Relaxed structures from a DFT study of Fe on Si's site in Si3N4 (P63/m)

They can include metastable forms and reference structures, such as a clean host or a free molecule. Learned potentials proposed many of the starting structures, and made any amorphous part.

A periodic cell (FeN96Si71, charge -2, atomic moments summing to 3.7 μB), relaxed in r2SCAN:
168
Lattice="0 13.1731 0 11.4083 6.5866 0 -3.8028 6.5866 -11.6244" pbc="T T T"
N -2.315 8.487 -10.899
N 1.022 10.981 -10.899
N 3.798 10.979 -10.896
Si -2.224 11.688 -10.9
Si 5.386 11.678 -10.9
Si 2.412 12.012 -10.9
N -2.307 13.439 -10.904
N 5.183 13.386 -10.902
N 1.339 15.126 -10.904
Si -0.221 15.866 -10.904
Fe 7.291 15.852 -10.899
N -2.79 17.609 -10.899
N -0.001 17.575 -10.902
N 4.807 17.603 -10.899
N 7.612 17.767 -10.895
Si 1.594 18.24 -10.897
Si -1.379 18.628 -10.899
Si 6.215 18.644 -10.896
N 1.415 19.966 -10.893
N 5.193 21.76 -10.894
Si 3.6 22.436 -10.892
Si -1.586 8.103 -9.459
Si -2.411 14.35 -9.453
Si 2.188 14.685 -9.456
N 3.76 15.361 -9.459
Si 4.02 17.067 -9.45
N -1.38 6.367 -9.424
N 0.025 8.78 -9.407
Si 0.202 10.493 -9.445
N -1.363 11.224 -9.447
N 6.223 11.217 -9.442
N 2.368 12.959 -9.448
Si 5.166 14.332 -9.422
N -1.026 15.388 -9.443
N 2.427 17.785 -9.445
N 6.138 19.585 -9.423
Si 1.387 20.914 -9.438
Si 6.016 21.297 -9.437
N 2.803 21.918 -9.442
N 7.609 21.975 -9.442
Si 7.811 23.693 -9.445
N 6.473 15.317 -9.225
Si -1.375 5.431 -7.983
N -2.409 8.566 -7.979
Si 3.592 9.254 -7.988
N 1.019 10.994 -7.991
N 3.79 10.963 -7.993
Si 5.376 11.649 -7.984
Si -2.222 11.654 -8.008
Si 2.418 12.015 -7.993
N 5.133 13.345 -7.962
N -2.4 13.387 -8.008
N 1.366 15.134 -7.996
Si 7.388 15.831 -7.959
Si -0.205 15.858 -7.999
N 0.008 17.567 -7.978
N 4.804 17.599 -7.989
N 7.601 17.567 -7.957
Si 1.601 18.235 -7.991
Si 6.218 18.603 -7.997
N 1.423 19.959 -7.984
N 5.187 21.755 -7.98
N 8.62 24.18 -7.986
Si 2.218 14.692 -6.55
N -1.021 15.348 -6.563
Si 8.987 20.912 -6.551
N -1.403 6.381 -6.529
Si 1.381 7.737 -6.534
Si -1.59 8.108 -6.539
N 0.007 8.781 -6.522
N 2.788 8.751 -6.536
Si 0.204 10.499 -6.544
Si 7.814 10.502 -6.536
N -1.376 11.208 -6.546
N 6.226 11.199 -6.534
N 2.381 12.965 -6.541
Si 5.194 14.325 -6.538
N 6.602 15.33 -6.476
N 3.808 15.368 -6.545
Si 4.016 17.083 -6.542
N 2.429 17.785 -6.533
N 6.19 19.555 -6.535
Si 6.018 21.279 -6.536
N 7.608 21.958 -6.539
N 0.001 4.387 -5.096
Si 1.592 5.061 -5.082
Si -1.379 5.429 -5.081
N 1.411 6.788 -5.081
N 5.18 8.559 -5.085
Si 3.594 9.258 -5.088
N 1.016 10.997 -5.09
N 3.8 10.974 -5.095
N 8.62 11.003 -5.084
Si 5.391 11.655 -5.083
Si 2.418 12.017 -5.092
N 5.207 13.374 -5.077
N 1.386 15.147 -5.102
N 8.995 15.149 -5.075
Si -0.204 15.84 -5.117
Si 7.404 15.84 -5.056
N 4.819 17.583 -5.086
N 7.605 17.561 -5.068
Si 9.194 18.242 -5.095
Si 6.222 18.601 -5.087
N 9.006 19.963 -5.102
N -1.005 15.331 -3.696
N 2.43 4.62 -3.63
N 6.184 6.379 -3.636
Si 1.382 7.74 -3.629
Si 6.016 8.103 -3.631
N 0.006 8.785 -3.629
N 2.782 8.764 -3.639
N 7.605 8.782 -3.639
Si 0.208 10.503 -3.636
Si 7.816 10.498 -3.629
N 6.227 11.194 -3.635
N 2.397 12.968 -3.646
N 9.997 12.969 -3.632
Si 5.188 14.323 -3.628
Si 2.213 14.697 -3.638
Si 9.824 14.693 -3.628
N 6.594 15.336 -3.61
N 3.811 15.365 -3.648
Si 4.012 17.083 -3.632
N 10.032 17.791 -3.64
Si 8.994 20.914 -3.641
Si -0.217 2.659 -2.214
N -0.003 4.394 -2.211
Si 1.583 5.065 -2.17
Si 6.22 5.428 -2.183
N 1.414 6.801 -2.175
N 5.165 8.547 -2.187
Si 3.594 9.27 -2.192
N 1.016 11.006 -2.187
N 3.81 10.979 -2.204
N 8.606 11.015 -2.184
Si 5.401 11.652 -2.178
Si 2.428 12.018 -2.191
Si 10.023 12.017 -2.171
N 5.224 13.374 -2.176
N 1.392 15.149 -2.196
N 8.993 15.17 -2.183
Si 7.398 15.84 -2.167
N 4.821 17.581 -2.184
N 7.593 17.551 -2.173
Si 9.179 18.236 -2.19
N 8.935 19.933 -2.217
N 10.271 8.737 -0.95
Si 8.967 7.746 -0.757
N 2.423 12.953 -0.751
N 3.827 15.367 -0.764
Si 4.006 3.906 -0.729
N 2.44 4.637 -0.729
N 6.171 6.372 -0.729
Si 1.392 7.765 -0.728
Si 5.99 8.098 -0.725
N 0.004 8.802 -0.729
N 2.779 8.803 -0.743
N 7.561 8.774 -0.723
Si 0.206 10.52 -0.728
Si 7.823 10.48 -0.724
N 6.228 11.197 -0.726
N 9.943 12.998 -0.744
Si 5.191 14.328 -0.725
Si 2.217 14.69 -0.714
Si 9.82 14.711 -0.727
N 6.606 15.332 -0.716
N 10.027 17.804 -0.733

A periodic cell (FeN96Si71, atomic moments summing to 3.6 μB), relaxed in r2SCAN:
168
Lattice="0 13.1731 0 11.4083 6.5866 0 -3.8028 6.5866 -11.6244" pbc="T T T"
N -2.336 8.571 -10.899
N 1.025 10.992 -10.9
N 3.806 10.978 -10.897
Si -2.166 11.674 -10.9
Si 5.395 11.664 -10.898
Si 2.424 12.016 -10.9
N -2.369 13.395 -10.901
N 5.198 13.386 -10.899
N 1.355 15.135 -10.902
Fe 7.371 15.847 -10.898
Si -0.219 15.856 -10.904
N -2.787 17.593 -10.898
N -0.003 17.57 -10.9
N 4.818 17.58 -10.898
N 7.631 17.649 -10.898
Si 1.59 18.243 -10.897
Si -1.383 18.613 -10.898
Si 6.196 18.623 -10.897
N 1.414 19.968 -10.896
N 5.185 21.734 -10.895
Si 3.601 22.435 -10.893
Si 2.192 14.688 -9.451
N 3.776 15.368 -9.451
N -1.409 6.385 -9.441
Si -1.567 8.113 -9.424
N 0.024 8.784 -9.423
N 2.797 8.756 -9.443
Si 0.224 10.498 -9.441
N -1.358 11.209 -9.442
N 6.229 11.209 -9.444
N 2.389 12.964 -9.447
Si -2.418 14.337 -9.443
Si 5.145 14.317 -9.425
N -1.022 15.36 -9.45
Si 4.006 17.08 -9.443
N 2.424 17.791 -9.446
N 6.183 19.559 -9.441
Si 1.396 20.913 -9.441
Si 6.016 21.285 -9.441
N 7.607 21.959 -9.446
Si 7.814 23.678 -9.445
N 6.519 15.328 -9.322
Si -1.383 5.433 -7.989
N -2.42 8.561 -7.98
Si 3.595 9.256 -7.988
N 1.024 10.997 -7.987
N 3.8 10.969 -7.992
Si 5.389 11.645 -7.986
Si -2.211 11.652 -7.994
Si 2.425 12.016 -7.991
N -2.395 13.378 -7.999
N 5.178 13.36 -7.974
N 1.369 15.139 -7.995
Si 7.393 15.842 -7.954
Si -0.211 15.851 -8
N 0 17.567 -7.994
N 4.816 17.586 -7.994
N 7.604 17.563 -7.989
Si 1.592 18.241 -7.991
Si 6.221 18.601 -7.991
N 1.416 19.964 -7.989
N 5.182 21.732 -7.988
N 8.622 24.174 -7.991
N -1.019 15.35 -6.554
N -1.409 6.38 -6.535
Si 1.384 7.74 -6.536
Si -1.59 8.105 -6.528
N 0.003 8.78 -6.532
N 2.787 8.757 -6.538
Si 0.211 10.498 -6.538
Si 7.816 10.498 -6.538
N -1.374 11.203 -6.542
N 6.23 11.199 -6.536
N 2.393 12.965 -6.54
Si 5.189 14.325 -6.529
Si 2.216 14.689 -6.548
N 6.594 15.339 -6.499
N 3.807 15.367 -6.545
Si 4.013 17.084 -6.54
N 2.427 17.786 -6.539
N 6.196 19.552 -6.539
Si 8.989 20.914 -6.545
Si 6.016 21.276 -6.537
N 7.607 21.954 -6.541
N 0.002 4.389 -5.092
Si 1.593 5.066 -5.087
Si -1.381 5.428 -5.084
N 1.412 6.79 -5.085
N 5.179 8.554 -5.085
Si 3.595 9.258 -5.087
N 1.019 10.997 -5.085
N 3.802 10.975 -5.087
N 8.624 10.997 -5.086
Si 5.394 11.651 -5.083
Si 2.421 12.016 -5.088
N 5.211 13.374 -5.077
N 1.381 15.144 -5.099
N 8.987 15.143 -5.074
Si -0.205 15.845 -5.108
Si 7.401 15.844 -5.063
N 4.821 17.584 -5.089
N 7.607 17.561 -5.079
Si 9.198 18.238 -5.088
Si 6.225 18.602 -5.087
N 9.015 19.962 -5.097
N -1.014 15.342 -3.672
N 2.429 4.617 -3.634
N 6.195 6.379 -3.636
Si 1.384 7.74 -3.634
Si 6.016 8.103 -3.633
N 0.004 8.78 -3.628
N 2.784 8.763 -3.636
N 7.607 8.781 -3.634
Si 0.211 10.497 -3.633
Si 7.815 10.498 -3.634
N 6.229 11.199 -3.631
N 2.393 12.967 -3.637
N 9.999 12.965 -3.631
Si 5.187 14.327 -3.629
Si 2.213 14.692 -3.645
Si 9.822 14.69 -3.627
N 6.591 15.343 -3.617
N 3.805 15.368 -3.64
Si 4.014 17.085 -3.636
N 10.034 17.787 -3.636
Si 8.99 20.913 -3.645
Si -0.213 2.67 -2.218
N -0.001 4.391 -2.182
Si 1.592 5.066 -2.181
Si 6.228 5.43 -2.184
N 1.41 6.792 -2.179
N 5.17 8.552 -2.185
Si 3.591 9.265 -2.187
N 1.017 11 -2.181
N 3.802 10.98 -2.183
N 8.617 10.999 -2.18
Si 5.394 11.653 -2.179
Si 2.419 12.02 -2.183
Si 10.024 12.014 -2.18
N 5.218 13.377 -2.177
N 1.381 15.148 -2.193
N 8.986 15.146 -2.176
Si 7.399 15.842 -2.171
N 4.827 17.585 -2.188
N 7.604 17.556 -2.176
Si 9.193 18.233 -2.185
N 8.981 19.948 -2.2
N 10.32 8.744 -0.851
Si 4.027 3.912 -0.734
N 2.444 4.623 -0.732
N 6.191 6.378 -0.729
Si 8.947 7.731 -0.749
Si 1.385 7.751 -0.734
Si 5.994 8.101 -0.728
N 0.002 8.786 -0.725
N 2.781 8.774 -0.735
N 7.578 8.782 -0.726
Si 0.209 10.505 -0.727
Si 7.808 10.493 -0.729
N 6.227 11.204 -0.725
N 2.393 12.972 -0.73
N 9.986 12.972 -0.729
Si 5.199 14.326 -0.726
Si 2.236 14.7 -0.75
Si 9.819 14.699 -0.725
N 6.6 15.342 -0.718
N 3.826 15.371 -0.749
N 10.032 17.796 -0.728

A periodic cell (FeN96Si71, charge +2, atomic moments summing to 1.6 μB), relaxed in r2SCAN:
168
Lattice="0 13.1731 0 11.4083 6.5866 0 -3.8028 6.5866 -11.6244" pbc="T T T"
N -2.405 8.557 -10.899
N 1.019 10.996 -10.9
N 3.804 10.971 -10.899
Si 5.396 11.64 -10.898
Si -2.158 11.675 -10.9
Si 2.427 12.014 -10.9
N -2.389 13.382 -10.899
N 5.214 13.371 -10.899
N 1.373 15.142 -10.901
Si -0.21 15.85 -10.901
Fe 7.383 15.877 -10.896
N -2.785 17.585 -10.899
N -0.002 17.566 -10.898
N 4.814 17.573 -10.898
N 7.597 17.6 -10.899
Si 1.588 18.24 -10.898
Si -1.384 18.601 -10.898
Si 6.159 18.64 -10.897
N 1.406 19.965 -10.897
N 5.177 21.729 -10.896
Si 3.59 22.43 -10.896
Si 2.204 14.687 -9.45
N 3.801 15.368 -9.452
N -1.419 6.379 -9.443
Si -1.579 8.095 -9.415
N -0.001 8.781 -9.448
N 2.782 8.761 -9.443
Si 0.218 10.497 -9.445
N -1.372 11.203 -9.444
N 6.231 11.199 -9.445
N 2.4 12.964 -9.449
Si -2.418 14.335 -9.439
Si 5.152 14.305 -9.446
N 6.587 15.323 -9.4
N -1.016 15.35 -9.448
Si 3.998 17.084 -9.44
N 2.423 17.792 -9.443
N 6.184 19.557 -9.443
Si 1.386 20.909 -9.444
Si 6.016 21.291 -9.442
N 7.609 21.955 -9.448
Si 7.818 23.673 -9.444
Si -1.386 5.428 -7.984
N -2.421 8.559 -7.981
Si 3.594 9.258 -7.989
N 1.018 10.996 -7.996
N 3.804 10.974 -7.994
Si 5.397 11.645 -7.99
Si -2.204 11.666 -7.989
Si 2.424 12.014 -7.994
N -2.392 13.384 -7.992
N 5.213 13.377 -7.991
N 1.376 15.141 -8
Si -0.208 15.846 -7.994
Si 7.417 15.857 -7.955
N -0.004 17.564 -7.99
N 4.822 17.573 -7.995
N 7.607 17.571 -8.014
Si 1.587 18.242 -7.988
Si 6.214 18.605 -7.988
N 1.407 19.966 -7.99
N 5.18 21.73 -7.991
N 8.623 24.169 -7.991
N -1.41 6.379 -6.534
Si 1.386 7.743 -6.537
Si -1.586 8.102 -6.524
N 0.001 8.782 -6.541
N 2.787 8.762 -6.538
Si 0.209 10.499 -6.541
Si 7.815 10.499 -6.538
N -1.378 11.204 -6.542
N 6.231 11.203 -6.538
N 2.397 12.964 -6.544
Si 5.185 14.331 -6.534
Si 2.213 14.688 -6.549
N -1.016 15.351 -6.541
N 3.803 15.368 -6.544
N 6.589 15.352 -6.526
Si 4.01 17.084 -6.537
N 2.426 17.79 -6.539
N 6.195 19.551 -6.541
Si 8.989 20.921 -6.537
Si 6.014 21.278 -6.537
N 7.605 21.955 -6.538
N 0.001 4.392 -5.078
Si 1.593 5.07 -5.086
Si -1.384 5.429 -5.082
N 1.409 6.793 -5.086
N 5.181 8.555 -5.085
Si 3.597 9.259 -5.086
N 1.016 10.997 -5.09
N 3.805 10.976 -5.087
N 8.623 10.995 -5.084
Si 5.396 11.655 -5.086
Si 2.421 12.014 -5.091
N 5.216 13.381 -5.085
N 1.382 15.141 -5.096
N 8.985 15.141 -5.078
Si -0.202 15.848 -5.097
Si 7.402 15.849 -5.074
N 4.818 17.583 -5.086
N 7.607 17.567 -5.092
Si 9.2 18.243 -5.086
Si 6.221 18.604 -5.087
N 9.019 19.968 -5.087
N -1.015 2.179 -3.645
N 2.426 4.617 -3.632
N 6.198 6.377 -3.633
Si 1.384 7.746 -3.637
Si 6.013 8.101 -3.633
N 0 8.783 -3.632
N 2.786 8.764 -3.634
N 7.605 8.782 -3.629
Si 0.21 10.5 -3.637
Si 7.812 10.498 -3.635
N 6.23 11.205 -3.632
N 2.393 12.966 -3.639
N 9.997 12.965 -3.628
Si 5.189 14.329 -3.632
Si 2.216 14.687 -3.649
Si 9.818 14.691 -3.626
N 3.804 15.367 -3.633
N 6.59 15.35 -3.629
Si 4.012 17.085 -3.634
N 10.033 17.789 -3.635
Si 8.988 20.918 -3.637
Si -0.188 2.684 -2.216
N 0.001 4.398 -2.157
Si 1.598 5.08 -2.185
Si 6.225 5.429 -2.182
N 1.411 6.797 -2.182
N 5.179 8.555 -2.179
Si 3.595 9.259 -2.184
N 1.017 10.996 -2.183
N 3.799 10.978 -2.18
N 8.625 10.986 -2.176
Si 5.39 11.655 -2.183
Si 2.417 12.014 -2.189
Si 10.016 12.019 -2.181
N 5.21 13.379 -2.18
N 1.382 15.145 -2.192
N 8.982 15.145 -2.175
Si 7.396 15.845 -2.177
N 4.821 17.582 -2.18
N 7.607 17.562 -2.181
Si 9.2 18.233 -2.182
N 9.018 19.964 -2.182
N 10.39 8.741 -0.77
Si 2.223 14.68 -0.758
Si 4.021 3.91 -0.73
N 2.432 4.617 -0.731
N 6.202 6.378 -0.727
Si 1.385 7.749 -0.735
Si 8.956 7.72 -0.727
Si 6.006 8.101 -0.728
N 0.003 8.783 -0.724
N 2.787 8.764 -0.728
N 7.603 8.781 -0.724
Si 0.212 10.501 -0.729
Si 7.801 10.498 -0.732
N 6.226 11.205 -0.728
N 2.384 12.964 -0.729
N 9.987 12.97 -0.726
Si 5.189 14.322 -0.727
Si 9.819 14.704 -0.725
N 6.585 15.348 -0.725
N 3.802 15.367 -0.727
N 10.033 17.785 -0.727

A periodic cell (FeN96Si71, charge -1, atomic moments summing to 4.5 μB), relaxed in r2SCAN:
168
Lattice="0 13.1731 0 11.4083 6.5866 0 -3.8028 6.5866 -11.6244" pbc="T T T"
N -2.322 8.514 -10.899
N 1.018 10.985 -10.899
N 3.799 10.981 -10.896
Si -2.207 11.692 -10.898
Si 5.388 11.672 -10.898
Si 2.412 12.013 -10.9
N -2.336 13.43 -10.9
N 5.189 13.388 -10.898
N 1.349 15.131 -10.901
Fe 7.337 15.835 -10.898
Si -0.22 15.858 -10.904
N -2.794 17.599 -10.898
N 0.001 17.57 -10.899
N 4.817 17.59 -10.897
N 7.621 17.71 -10.896
Si 1.592 18.245 -10.896
Si -1.381 18.615 -10.898
Si 6.218 18.634 -10.896
N 1.414 19.97 -10.894
N 5.186 21.748 -10.894
Si 3.598 22.438 -10.892
Si 2.191 14.687 -9.45
N -1.393 6.369 -9.431
Si -1.577 8.1 -9.443
N 0.02 8.784 -9.412
N 2.797 8.753 -9.442
Si 0.206 10.499 -9.442
N -1.365 11.222 -9.446
N 6.223 11.214 -9.441
N 2.376 12.962 -9.447
Si -2.416 14.347 -9.447
Si 5.15 14.317 -9.414
N -1.022 15.376 -9.444
N 3.769 15.365 -9.448
Si 4.013 17.076 -9.446
N 2.423 17.788 -9.443
N 6.16 19.575 -9.43
Si 1.388 20.917 -9.439
Si 6.01 21.292 -9.437
N 7.603 21.967 -9.441
Si 7.809 23.684 -9.443
N 6.494 15.317 -9.282
Si -1.378 5.428 -7.986
N -2.421 8.558 -7.982
Si 3.59 9.255 -7.988
N 1.017 10.995 -7.987
N 3.789 10.966 -7.992
Si 5.378 11.645 -7.984
Si -2.22 11.651 -8.002
Si 2.415 12.015 -7.993
N 5.145 13.349 -7.962
N -2.4 13.382 -8.002
N 1.367 15.136 -7.992
Si 7.385 15.836 -7.959
Si -0.21 15.852 -7.996
N 0.005 17.564 -7.983
N 4.807 17.594 -7.99
N 7.598 17.564 -7.974
Si 1.595 18.241 -7.99
Si 6.218 18.604 -7.993
N 1.419 19.965 -7.986
N 5.18 21.744 -7.981
N 8.619 24.176 -7.988
N -1.021 15.348 -6.554
N -1.409 6.378 -6.533
Si 1.378 7.74 -6.534
Si -1.595 8.105 -6.537
N -0.001 8.78 -6.526
N 2.784 8.755 -6.536
Si 0.205 10.497 -6.539
Si 7.812 10.498 -6.538
N -1.377 11.206 -6.543
N 6.225 11.197 -6.535
N 2.383 12.963 -6.54
Si 5.186 14.322 -6.528
Si 2.216 14.689 -6.545
N 6.592 15.333 -6.491
N 3.805 15.368 -6.542
Si 4.012 17.084 -6.54
N 2.425 17.786 -6.535
N 6.189 19.554 -6.535
Si 8.986 20.913 -6.548
Si 6.013 21.277 -6.535
N 7.604 21.954 -6.539
N -0.001 4.387 -5.094
Si 1.589 5.064 -5.083
Si -1.382 5.428 -5.082
N 1.409 6.79 -5.082
N 5.176 8.554 -5.082
Si 3.591 9.258 -5.087
N 1.014 10.996 -5.084
N 3.797 10.974 -5.09
N 8.62 10.999 -5.086
Si 5.39 11.65 -5.082
Si 2.416 12.017 -5.089
N 5.206 13.371 -5.073
N 1.379 15.143 -5.097
N 8.985 15.143 -5.077
Si -0.208 15.842 -5.107
Si 7.398 15.841 -5.062
N 4.818 17.583 -5.087
N 7.602 17.559 -5.071
Si 9.192 18.237 -5.092
Si 6.221 18.6 -5.086
N 9.009 19.959 -5.102
N -1.016 15.335 -3.679
N 2.426 4.62 -3.631
N 6.185 6.378 -3.635
Si 1.381 7.739 -3.63
Si 6.015 8.102 -3.631
N 0.001 8.78 -3.629
N 2.781 8.763 -3.637
N 7.605 8.782 -3.637
Si 0.205 10.497 -3.633
Si 7.814 10.499 -3.631
N 6.226 11.197 -3.632
N 2.393 12.964 -3.639
N 9.995 12.967 -3.632
Si 5.182 14.327 -3.627
Si 2.209 14.692 -3.637
Si 9.818 14.691 -3.629
N 6.588 15.34 -3.615
N 3.802 15.368 -3.643
Si 4.009 17.084 -3.634
N 10.03 17.786 -3.638
Si 8.987 20.909 -3.646
Si -0.222 2.663 -2.211
N -0.007 4.391 -2.196
Si 1.583 5.064 -2.172
Si 6.219 5.429 -2.182
N 1.405 6.796 -2.176
N 5.167 8.549 -2.186
Si 3.592 9.267 -2.189
N 1.014 11.003 -2.183
N 3.807 10.978 -2.195
N 8.608 11.008 -2.181
Si 5.397 11.653 -2.177
Si 2.423 12.016 -2.185
Si 10.02 12.016 -2.175
N 5.221 13.377 -2.176
N 1.381 15.144 -2.191
N 8.985 15.158 -2.182
Si 7.394 15.841 -2.169
N 4.821 17.583 -2.186
N 7.594 17.553 -2.174
Si 9.181 18.233 -2.188
N 8.949 19.937 -2.212
N 10.294 8.734 -0.889
Si 8.952 7.73 -0.758
N 3.823 15.372 -0.758
Si 4.009 3.913 -0.732
N 2.438 4.637 -0.727
N 6.179 6.375 -0.728
Si 1.387 7.76 -0.729
Si 5.993 8.101 -0.727
N -0.002 8.793 -0.729
N 2.78 8.79 -0.74
N 7.571 8.778 -0.727
Si 0.203 10.511 -0.728
Si 7.815 10.489 -0.724
N 6.225 11.201 -0.724
N 2.411 12.956 -0.74
N 9.963 12.988 -0.738
Si 5.191 14.331 -0.725
Si 2.226 14.687 -0.73
Si 9.814 14.705 -0.727
N 6.6 15.34 -0.716
N 10.026 17.801 -0.73

A periodic cell (FeN96Si71, charge +1, atomic moments summing to 0.9 μB), relaxed in r2SCAN:
168
Lattice="0 13.1731 0 11.4083 6.5866 0 -3.8028 6.5866 -11.6244" pbc="T T T"
N -2.405 8.556 -10.897
N 1.018 10.997 -10.898
N 3.803 10.974 -10.897
Si 5.396 11.642 -10.897
Si -2.156 11.678 -10.898
Si 2.425 12.015 -10.898
N -2.389 13.383 -10.898
N 5.215 13.372 -10.898
N 1.371 15.144 -10.9
Si -0.212 15.852 -10.9
Fe 7.385 15.88 -10.897
N -2.786 17.588 -10.898
N -0.003 17.567 -10.896
N 4.814 17.575 -10.897
N 7.598 17.607 -10.896
Si 1.587 18.241 -10.896
Si -1.385 18.604 -10.897
Si 6.159 18.644 -10.895
N 1.406 19.964 -10.896
N 5.176 21.732 -10.895
Si 3.589 22.433 -10.894
N 3.798 15.368 -9.451
N -1.419 6.379 -9.44
Si -1.582 8.094 -9.414
N -0.002 8.779 -9.445
N 2.782 8.761 -9.442
Si 0.218 10.496 -9.443
N -1.37 11.205 -9.443
N 6.231 11.202 -9.443
N 2.397 12.966 -9.447
Si -2.42 14.337 -9.44
Si 5.153 14.307 -9.445
Si 2.202 14.688 -9.448
N 6.584 15.326 -9.4
N -1.017 15.351 -9.447
Si 4 17.084 -9.438
N 2.425 17.792 -9.443
N 6.182 19.561 -9.441
Si 1.386 20.909 -9.443
Si 6.015 21.294 -9.441
N 7.608 21.958 -9.446
Si 7.818 23.676 -9.443
Si -1.385 5.428 -7.983
N -2.424 8.558 -7.978
Si 3.592 9.26 -7.988
N 1.018 10.997 -7.993
N 3.804 10.976 -7.993
Si 5.396 11.646 -7.988
Si -2.204 11.667 -7.989
Si 2.423 12.016 -7.992
N -2.393 13.385 -7.992
N 5.214 13.377 -7.989
N 1.375 15.143 -7.997
Si -0.209 15.848 -7.994
Si 7.414 15.858 -7.956
N -0.003 17.565 -7.989
N 4.822 17.575 -7.993
N 7.607 17.573 -8.015
Si 1.588 18.242 -7.988
Si 6.214 18.607 -7.987
N 1.407 19.965 -7.99
N 5.179 21.732 -7.99
N 8.623 24.17 -7.99
N -1.412 6.379 -6.532
Si 1.385 7.743 -6.537
Si -1.586 8.102 -6.522
N 0.001 8.782 -6.54
N 2.786 8.762 -6.537
Si 0.209 10.499 -6.539
Si 7.815 10.499 -6.536
N -1.378 11.204 -6.541
N 6.231 11.204 -6.536
N 2.395 12.966 -6.542
Si 5.186 14.331 -6.535
Si 2.212 14.689 -6.546
N -1.017 15.351 -6.543
N 3.803 15.368 -6.543
N 6.59 15.354 -6.526
Si 4.01 17.084 -6.535
N 2.427 17.791 -6.537
N 6.194 19.553 -6.54
Si 8.988 20.921 -6.537
Si 6.014 21.281 -6.536
N 7.605 21.956 -6.538
N 0.001 4.393 -5.077
Si 1.593 5.071 -5.085
Si -1.384 5.43 -5.08
N 1.409 6.794 -5.085
N 5.18 8.556 -5.084
Si 3.595 9.261 -5.085
N 1.016 10.998 -5.088
N 3.804 10.978 -5.085
N 8.624 10.996 -5.083
Si 5.395 11.656 -5.085
Si 2.422 12.015 -5.09
N 5.216 13.382 -5.084
N 1.378 15.143 -5.095
N 8.983 15.143 -5.077
Si -0.205 15.85 -5.097
Si 7.4 15.85 -5.072
N 4.819 17.584 -5.084
N 7.607 17.567 -5.091
Si 9.199 18.244 -5.085
Si 6.222 18.604 -5.085
N 9.019 19.969 -5.086
N -1.016 2.18 -3.644
N 2.426 4.617 -3.629
N 6.198 6.379 -3.632
Si 1.383 7.746 -3.635
Si 6.013 8.104 -3.632
N 0 8.784 -3.631
N 2.785 8.763 -3.632
N 7.605 8.782 -3.628
Si 0.21 10.5 -3.635
Si 7.813 10.498 -3.633
N 6.231 11.206 -3.63
N 2.392 12.966 -3.637
N 9.996 12.967 -3.627
Si 5.188 14.329 -3.631
Si 2.216 14.688 -3.649
Si 9.819 14.694 -3.625
N 3.804 15.367 -3.632
N 6.588 15.351 -3.626
Si 4.012 17.084 -3.632
N 10.033 17.79 -3.634
Si 8.988 20.919 -3.636
Si -0.191 2.685 -2.213
N 0.001 4.4 -2.154
Si 1.598 5.08 -2.182
Si 6.225 5.43 -2.181
N 1.409 6.797 -2.179
N 5.177 8.556 -2.179
Si 3.593 9.262 -2.182
N 1.016 10.998 -2.181
N 3.801 10.979 -2.178
N 8.625 10.989 -2.175
Si 5.391 11.655 -2.181
Si 2.418 12.014 -2.187
Si 10.017 12.021 -2.179
N 5.21 13.379 -2.178
N 1.379 15.145 -2.192
N 8.981 15.146 -2.174
Si 7.395 15.847 -2.174
N 4.821 17.583 -2.179
N 7.606 17.563 -2.179
Si 9.199 18.233 -2.181
N 9.017 19.963 -2.181
N 10.386 8.74 -0.77
Si 2.22 14.681 -0.756
Si 4.021 3.909 -0.728
N 2.433 4.618 -0.728
N 6.199 6.379 -0.726
Si 8.956 7.72 -0.726
Si 1.383 7.751 -0.732
Si 6.004 8.101 -0.727
N 0.002 8.786 -0.723
N 2.785 8.764 -0.727
N 7.601 8.781 -0.721
Si 0.212 10.503 -0.727
Si 7.802 10.497 -0.731
N 6.227 11.206 -0.725
N 2.384 12.965 -0.73
N 9.985 12.974 -0.726
Si 5.189 14.323 -0.725
Si 9.818 14.707 -0.724
N 6.585 15.348 -0.723
N 3.801 15.366 -0.726
N 10.033 17.788 -0.726
